Relaxed structures: MoRh2Cu

Films of MoRh2Cu with (100) faces were cut to different thicknesses. Each has the bulk's composition, and bare surfaces. Indices refer to the conventional cell of the ordered crystal (I4/mmm). On the tetragonal axes of the simpler crystal in which Cu and Mo aren't told apart, (100) is of the type {110}. The in-plane lattice was held at the bulk's, and all atoms relaxed.

The (100) surface of MoRh2Cu (I4/mmm), 3.8 Å film, relaxed in r2SCAN (VASP):
8
Lattice="3.8709 0 0 0 7.2912 0 0 0 14.9178" pbc="T T F"
Cu 1.935 0 6.282
Rh 0 2.068 6.515
Rh 0 5.223 6.515
Mo 1.935 3.646 6.877
Mo 0 0 8.04
Rh 1.935 1.578 8.403
Rh 1.935 5.713 8.403
Cu 0 3.646 8.636

The (100) surface of MoRh2Cu (I4/mmm), 3.8 Å film, relaxed in PBEsol (VASP):
8
Lattice="3.8356 0 0 0 7.2941 0 0 0 14.9178" pbc="T T F"
Cu 1.918 0 6.296
Rh 0 2.065 6.523
Rh 0 5.229 6.523
Mo 1.918 3.647 6.879
Mo 0 0 8.039
Rh 1.918 1.582 8.395
Rh 1.918 5.712 8.395
Cu 0 3.647 8.622

The (100) surface of MoRh2Cu (I4/mmm), 5.8 Å film, relaxed in r2SCAN (VASP):
12
Lattice="3.8709 0 0 0 7.2912 0 0 0 16.8356" pbc="T T F"
Cu 1.935 0 6.531
Rh 0 1.949 6.494
Rh 0 5.342 6.494
Mo 1.935 3.646 6.572
Mo 0 0 8.418
Rh 1.935 1.859 8.418
Cu 0 3.646 8.418
Rh 1.935 5.432 8.418
Cu 1.935 0 10.304
Rh 0 1.949 10.342
Mo 1.935 3.646 10.264
Rh 0 5.342 10.342

The (100) surface of MoRh2Cu (I4/mmm), 5.8 Å film, relaxed in PBEsol (VASP):
12
Lattice="3.8356 0 0 0 7.2941 0 0 0 16.8356" pbc="T T F"
Cu 1.918 0 6.547
Rh 0 1.935 6.518
Rh 0 5.359 6.518
Mo 1.918 3.647 6.579
Mo 0 0 8.418
Rh 1.918 1.863 8.418
Cu 0 3.647 8.418
Rh 1.918 5.431 8.418
Cu 1.918 0 10.288
Rh 0 1.935 10.318
Mo 1.918 3.647 10.256
Rh 0 5.359 10.318

The (100) surface of MoRh2Cu (I4/mmm), 7.7 Å film, relaxed in r2SCAN (VASP):
16
Lattice="3.8709 0 0 0 7.2912 0 0 0 18.7534" pbc="T T F"
Cu 1.935 0 6.479
Rh 0 1.972 6.491
Rh 0 5.32 6.491
Mo 1.935 3.646 6.621
Mo 0 0 8.313
Rh 1.935 1.841 8.404
Rh 1.935 5.45 8.404
Cu 0 3.646 8.489
Cu 1.935 0 10.264
Rh 0 1.805 10.35
Rh 0 5.486 10.35
Mo 1.935 3.646 10.441
Mo 0 0 12.132
Rh 1.935 1.674 12.263
Cu 0 3.646 12.274
Rh 1.935 5.617 12.263

The (100) surface of MoRh2Cu (I4/mmm), 7.7 Å film, relaxed in PBEsol (VASP):
16
Lattice="3.8356 0 0 0 7.2941 0 0 0 18.7534" pbc="T T F"
Cu 1.918 0 6.507
Rh 0 1.966 6.522
Rh 0 5.328 6.522
Mo 1.918 3.647 6.632
Mo 0 0 8.325
Rh 1.918 1.845 8.413
Rh 1.918 5.449 8.413
Cu 0 3.647 8.495
Cu 1.918 0 10.259
Rh 0 1.802 10.341
Rh 0 5.493 10.341
Mo 1.918 3.647 10.428
Mo 0 0 12.121
Rh 1.918 1.681 12.231
Cu 0 3.647 12.247
Rh 1.918 5.614 12.231
